Relaxed structures: SrLaO4

Films of SrLaO4 with (010) faces were cut to different thicknesses. Each has the bulk's composition, and bare surfaces. Indices refer to the conventional cell of the ordered crystal (Cm). The in-plane lattice was held at the bulk's, and all atoms relaxed.

SrLaO4 (Cm), relaxed in r2SCAN+D3(BJ)-ATM:
{"group": "Cm", "cell": {"a": 6.977, "b": 4.087, "c": 6.773, "beta": 96.82}, "sites": [["La", "2a", 0.3832, 0, 0.4317], ["O", "2a", 0.0414, 0, 0.3765], ["O", "2a", 0.1221, 0.5, 0.7723], ["O", "2a", 0.2655, 0.5, 0.6508], ["O", "2a", 0.3471, 0, 0.0928], ["Sr", "2a", 0.4992, 0.5, 0.9907]]}

The (010) surface of SrLaO4 (Cm), 4.1 Å film, relaxed in r2SCAN:
12
Lattice="6.8108 -0.0145 0 -0.8196 6.9454 0 0 0 15.0256" pbc="T T F"
O 5.987 1.1 6.448
O 1.751 5.068 6.49
La 3.806 0.846 6.614
O 3.96 3.129 6.647
O 0.856 6.087 6.58
Sr -0.401 3.468 6.679
Sr -0.811 6.941 8.346
O 1.265 2.614 8.446
La 3.396 4.318 8.412
O 3.55 6.602 8.379
O 2.161 1.595 8.535
O 5.577 4.573 8.578

The (010) surface of SrLaO4 (Cm), 4.1 Å film, relaxed in PBEsol:
12
Lattice="6.7566 -0.0006 0 -0.799 6.9046 0 0 0 15.0256" pbc="T T F"
O 5.941 1.1 6.469
O 1.732 5.03 6.526
La 3.772 0.855 6.624
O 3.934 3.119 6.647
O 0.888 6.09 6.571
Sr -0.396 3.424 6.688
Sr -0.795 6.876 8.337
La 3.373 4.308 8.402
O 3.534 6.572 8.379
O 2.131 1.577 8.499
O 1.288 2.638 8.454
O 5.541 4.552 8.557

The (010) surface of SrLaO4 (Cm), 4.1 Å film, relaxed in r2SCAN+D3(BJ)-ATM:
12
Lattice="6.7736 -0.0137 0 -0.8144 6.93 0 0 0 15.0256" pbc="T T F"
O 5.96 1.094 6.446
O 1.752 5.063 6.479
La 3.779 0.84 6.612
O 3.934 3.124 6.642
O 0.842 6.069 6.578
Sr -0.394 3.465 6.671
Sr 0.013 0 8.355
O 1.249 2.605 8.448
La 3.372 4.305 8.414
O 3.527 6.589 8.384
O 2.159 1.598 8.547
O 5.553 4.559 8.58

The (010) surface of SrLaO4 (Cm), 6.1 Å film, relaxed in r2SCAN:
18
Lattice="6.8108 -0.0145 0 -0.8196 6.9454 0 0 0 17.0512" pbc="T T F"
O 5.973 1.072 6.475
O 1.771 5.099 6.481
O 0.857 6.085 6.46
La 3.816 0.853 6.568
O 3.962 3.084 6.632
Sr -0.394 3.459 6.605
Sr 0.055 0.039 8.526
O 2.168 1.602 8.526
O 1.198 2.623 8.526
La 3.358 4.247 8.526
O 5.681 4.563 8.526
O 3.445 6.712 8.526
O 3.962 3.084 10.419
Sr -0.394 3.459 10.446
La 3.816 0.853 10.484
O 5.973 1.072 10.576
O 1.771 5.099 10.571
O 0.857 6.085 10.591

The (010) surface of SrLaO4 (Cm), 6.1 Å film, relaxed in PBEsol:
18
Lattice="6.7566 -0.0006 0 -0.799 6.9046 0 0 0 17.0512" pbc="T T F"
O 0.947 6.141 6.427
O 5.928 1.063 6.504
O 1.696 5.033 6.531
La 3.784 0.879 6.593
O 3.929 3.083 6.638
Sr 6.356 3.401 6.631
Sr 0.061 0.008 8.526
O 2.166 1.582 8.526
O 1.216 2.618 8.526
La 3.327 4.239 8.526
O 5.641 4.538 8.526
O 3.432 6.669 8.526
O 3.929 3.083 10.413
Sr 6.356 3.401 10.42
La 3.784 0.879 10.458
O 5.928 1.063 10.547
O 1.696 5.033 10.52
O 0.947 6.141 10.624

The (010) surface of SrLaO4 (Cm), 6.1 Å film, relaxed in r2SCAN+D3(BJ)-ATM:
18
Lattice="6.7736 -0.0137 0 -0.8144 6.93 0 0 0 17.0512" pbc="T T F"
O 5.945 1.068 6.469
O 1.78 5.099 6.463
O 0.834 6.056 6.483
La 3.785 0.846 6.568
O 3.94 3.079 6.631
Sr -0.383 3.457 6.602
Sr 0.055 0.044 8.526
O 2.161 1.603 8.526
O 1.184 2.621 8.526
La 3.335 4.237 8.526
O 5.654 4.552 8.526
O 3.426 6.698 8.526
O 3.94 3.079 10.42
Sr -0.383 3.457 10.449
La 3.785 0.846 10.484
O 5.945 1.068 10.582
O 1.78 5.099 10.589
O 0.834 6.056 10.568

The (010) surface of SrLaO4 (Cm), 8.1 Å film, relaxed in r2SCAN:
24
Lattice="6.8108 -0.0145 0 -0.8196 6.9454 0 0 0 19.0768" pbc="T T F"
O 5.969 1.057 6.433
O 0.892 6.083 6.44
O 1.743 5.043 6.48
La 3.819 0.846 6.566
O 3.957 3.077 6.632
Sr 6.398 3.432 6.62
Sr 0.069 0.032 8.481
O 2.181 1.637 8.492
O 1.225 2.642 8.458
La 3.36 4.283 8.5
O 5.66 4.556 8.543
O 3.454 6.692 8.5
O 6.07 1.083 10.534
La 3.769 0.81 10.577
O 3.864 3.22 10.577
Sr -0.341 3.504 10.596
O 1.771 5.11 10.585
O 0.815 6.115 10.619
O 3.547 6.55 12.445
La 3.409 4.319 12.511
Sr 5.988 6.904 12.457
O 2.153 1.57 12.597
O 1.302 2.61 12.637
O 5.559 4.53 12.644

The (010) surface of SrLaO4 (Cm), 8.1 Å film, relaxed in PBEsol:
24
Lattice="6.7566 -0.0006 0 -0.799 6.9046 0 0 0 19.0768" pbc="T T F"
O 0.955 6.141 6.429
O 5.925 1.059 6.48
O 1.691 5.026 6.532
La 3.787 0.865 6.605
O 3.928 3.079 6.644
Sr 6.345 3.4 6.65
O 1.239 2.624 8.448
Sr 0.062 0.004 8.502
O 2.174 1.603 8.501
La 3.331 4.261 8.509
O 5.619 4.526 8.549
O 3.441 6.648 8.514
O 6.018 1.074 10.528
La 3.731 0.808 10.567
O 3.841 3.195 10.563
Sr -0.337 3.456 10.575
O 1.774 5.056 10.575
O 0.839 6.077 10.629
O 3.528 6.531 12.433
Sr 5.946 6.852 12.427
O 2.09 1.574 12.545
La 3.387 4.317 12.472
O 1.355 2.689 12.648
O 5.526 4.511 12.597

The (010) surface of SrLaO4 (Cm), 8.1 Å film, relaxed in r2SCAN+D3(BJ)-ATM:
24
Lattice="6.7736 -0.0137 0 -0.8144 6.93 0 0 0 19.0768" pbc="T T F"
O 5.942 1.053 6.43
O 0.875 6.063 6.444
O 1.746 5.038 6.476
La 3.791 0.841 6.565
O 3.931 3.072 6.628
Sr -0.404 3.442 6.616
Sr 0.073 0.033 8.484
O 2.174 1.637 8.495
O 1.211 2.637 8.465
La 3.336 4.273 8.5
O 5.634 4.544 8.542
O 3.435 6.679 8.501
O 6.041 1.079 10.535
La 3.743 0.808 10.577
O 3.843 3.215 10.576
Sr -0.334 3.498 10.593
O 1.767 5.102 10.581
O 0.804 6.102 10.612
O 3.524 6.537 12.449
La 3.384 4.306 12.511
Sr -0.811 6.907 12.461
O 2.153 1.573 12.601
O 1.282 2.598 12.632
O 5.535 4.518 12.647

The (010) surface of SrLaO4 (Cm), 10.1 Å film, relaxed in r2SCAN:
30
Lattice="6.8108 -0.0145 0 -0.8196 6.9454 0 0 0 21.1024" pbc="T T F"
O 5.973 1.045 6.417
O 0.887 6.071 6.444
O 1.743 5.035 6.473
La 3.82 0.828 6.552
O 3.954 3.057 6.627
Sr 6.395 3.421 6.597
O 1.224 2.632 8.443
Sr 0.058 0.029 8.488
O 2.175 1.624 8.483
La 3.366 4.275 8.497
O 5.659 4.554 8.509
O 3.46 6.695 8.49
La 3.775 0.837 10.551
O 6.055 1.074 10.551
O 3.867 3.204 10.551
Sr -0.33 3.512 10.551
O 1.784 5.155 10.551
O 0.833 6.143 10.551
Sr 0.058 0.029 12.615
O 2.175 1.624 12.62
La 3.366 4.275 12.606
O 5.659 4.554 12.594
O 3.46 6.695 12.613
O 1.224 2.632 12.659
La 3.82 0.828 14.55
O 3.954 3.057 14.476
Sr 6.395 3.421 14.506
O 1.743 5.035 14.629
O 5.973 1.045 14.686
O 0.887 6.071 14.659

The (010) surface of SrLaO4 (Cm), 10.1 Å film, relaxed in PBEsol:
30
Lattice="6.7566 -0.0006 0 -0.799 6.9046 0 0 0 21.1024" pbc="T T F"
O 0.949 6.1 6.449
O 5.927 1.053 6.467
O 1.704 4.997 6.534
La 3.79 0.851 6.593
Sr 6.341 3.398 6.636
O 3.925 3.061 6.655
O 1.235 2.622 8.45
Sr 0.051 0.011 8.513
O 2.168 1.603 8.501
La 3.34 4.261 8.52
O 5.619 4.533 8.527
O 3.449 6.66 8.509
La 3.742 0.836 10.551
O 6.004 1.073 10.551
O 3.839 3.183 10.551
Sr -0.333 3.472 10.551
O 1.777 5.11 10.551
O 0.848 6.115 10.551
Sr 0.051 0.011 12.59
O 2.168 1.603 12.602
La 3.34 4.261 12.582
O 5.619 4.533 12.576
O 3.449 6.66 12.593
O 1.235 2.622 12.653
O 3.925 3.061 14.447
La 3.79 0.851 14.509
Sr 6.341 3.398 14.466
O 5.927 1.053 14.635
O 1.704 4.997 14.568
O 0.949 6.1 14.654

The (010) surface of SrLaO4 (Cm), 10.1 Å film, relaxed in r2SCAN+D3(BJ)-ATM:
30
Lattice="6.7736 -0.0137 0 -0.8144 6.93 0 0 0 21.1024" pbc="T T F"
O 5.945 1.04 6.412
O 0.867 6.04 6.45
La 3.793 0.821 6.55
O 1.747 5.023 6.467
O 3.928 3.051 6.625
Sr 6.367 3.418 6.592
Sr 0.061 0.032 8.488
O 2.168 1.626 8.484
O 1.209 2.627 8.451
La 3.344 4.268 8.498
O 5.634 4.544 8.507
O 3.441 6.685 8.49
La 3.749 0.838 10.551
O 6.026 1.072 10.551
O 3.847 3.202 10.551
Sr -0.32 3.508 10.551
O 1.781 5.15 10.551
O 0.821 6.131 10.551
Sr 0.061 0.032 12.614
O 2.168 1.626 12.618
La 3.344 4.268 12.604
O 5.634 4.544 12.595
O 3.441 6.685 12.612
O 1.209 2.627 12.651
O 3.928 3.051 14.477
Sr 6.367 3.418 14.51
La 3.793 0.821 14.553
O 1.747 5.023 14.636
O 5.945 1.04 14.69
O 0.867 6.04 14.653
